Relaxed structures: Ta4CoCu3Al4

In Ta4CoCu3Al4 at 10 GPa, every Co atom was replaced by Ni, Rh, Ir or Pt. Each began in the structure of Ta4CoCu3Al4, and the atoms and the lattice relaxed at 10 GPa within its symmetry.

Ta4NiCu3Al4 (Amm2), at 10 GPa, relaxed in r2SCAN (VASP):
{"group": "Amm2", "cell": {"a": 7.893, "b": 4.945, "c": 8.353}, "sites": [["Al", "4c", 0.2633, 0, 0.0038], ["Al", "4d", 0, 0.2422, 0.4075], ["Cu", "2a", 0, 0, 0.1619], ["Cu", "4e", 0.5, 0.2402, 0.5885], ["Ni", "2b", 0.5, 0, 0.8301], ["Ta", "4c", 0.1913, 0, 0.6666], ["Ta", "4c", 0.3173, 0, 0.3377]]}

Ta4NiCu3Al4 (Amm2), at 10 GPa, relaxed in PBEsol (GPAW):
{"group": "Amm2", "cell": {"a": 7.871, "b": 4.935, "c": 8.328}, "sites": [["Al", "4c", 0.2633, 0, 0.004], ["Al", "4d", 0, 0.2421, 0.4073], ["Cu", "2a", 0, 0, 0.1619], ["Cu", "4e", 0.5, 0.2399, 0.5885], ["Ni", "2b", 0.5, 0, 0.8299], ["Ta", "4c", 0.1921, 0, 0.6664], ["Ta", "4c", 0.3179, 0, 0.3379]]}

Ta4RhCu3Al4 (Amm2), at 10 GPa, relaxed in r2SCAN (VASP):
{"group": "Amm2", "cell": {"a": 7.949, "b": 4.961, "c": 8.463}, "sites": [["Al", "4c", 0.2582, 0, 0.0081], ["Al", "4d", 0, 0.2421, 0.4069], ["Cu", "2a", 0, 0, 0.1627], ["Cu", "4e", 0.5, 0.2419, 0.584], ["Rh", "2b", 0.5, 0, 0.8296], ["Ta", "4c", 0.1908, 0, 0.667], ["Ta", "4c", 0.316, 0, 0.3379]]}

Ta4RhCu3Al4 (Amm2), at 10 GPa, relaxed in PBEsol (GPAW):
{"group": "Amm2", "cell": {"a": 7.925, "b": 4.95, "c": 8.442}, "sites": [["Al", "4c", 0.2581, 0, 0.0084], ["Al", "4d", 0, 0.242, 0.4067], ["Cu", "2a", 0, 0, 0.1629], ["Cu", "4e", 0.5, 0.2414, 0.5838], ["Rh", "2b", 0.5, 0, 0.8293], ["Ta", "4c", 0.1917, 0, 0.667], ["Ta", "4c", 0.3166, 0, 0.338]]}

Ta4IrCu3Al4 (Amm2), at 10 GPa, relaxed in r2SCAN (VASP):
{"group": "Amm2", "cell": {"a": 7.958, "b": 4.953, "c": 8.502}, "sites": [["Al", "4c", 0.2571, 0, 0.0091], ["Al", "4d", 0, 0.2423, 0.407], ["Cu", "2a", 0, 0, 0.1633], ["Cu", "4e", 0.5, 0.2425, 0.582], ["Ir", "2b", 0.5, 0, 0.8278], ["Ta", "4c", 0.1916, 0, 0.6681], ["Ta", "4c", 0.316, 0, 0.3382]]}

Ta4IrCu3Al4 (Amm2), at 10 GPa, relaxed in PBEsol (GPAW):
{"group": "Amm2", "cell": {"a": 7.933, "b": 4.941, "c": 8.481}, "sites": [["Al", "4c", 0.257, 0, 0.0095], ["Al", "4d", 0, 0.2422, 0.4069], ["Cu", "2a", 0, 0, 0.1637], ["Cu", "4e", 0.5, 0.2421, 0.5816], ["Ir", "2b", 0.5, 0, 0.8273], ["Ta", "4c", 0.1925, 0, 0.6682], ["Ta", "4c", 0.3168, 0, 0.3383]]}

Ta4PtCu3Al4 (Amm2), at 10 GPa, relaxed in r2SCAN (VASP):
{"group": "Amm2", "cell": {"a": 7.979, "b": 4.972, "c": 8.481}, "sites": [["Al", "4c", 0.2571, 0, 0.01], ["Al", "4d", 0, 0.2424, 0.4064], ["Cu", "2a", 0, 0, 0.1631], ["Cu", "4e", 0.5, 0.242, 0.5837], ["Pt", "2b", 0.5, 0, 0.8293], ["Ta", "4c", 0.1873, 0, 0.665], ["Ta", "4c", 0.314, 0, 0.3387]]}

Ta4PtCu3Al4 (Amm2), at 10 GPa, relaxed in PBEsol (GPAW):
{"group": "Amm2", "cell": {"a": 7.953, "b": 4.959, "c": 8.461}, "sites": [["Al", "4c", 0.2569, 0, 0.0104], ["Al", "4d", 0, 0.2423, 0.4063], ["Cu", "2a", 0, 0, 0.1634], ["Cu", "4e", 0.5, 0.2416, 0.5833], ["Pt", "2b", 0.5, 0, 0.8288], ["Ta", "4c", 0.1882, 0, 0.665], ["Ta", "4c", 0.3148, 0, 0.3389]]}
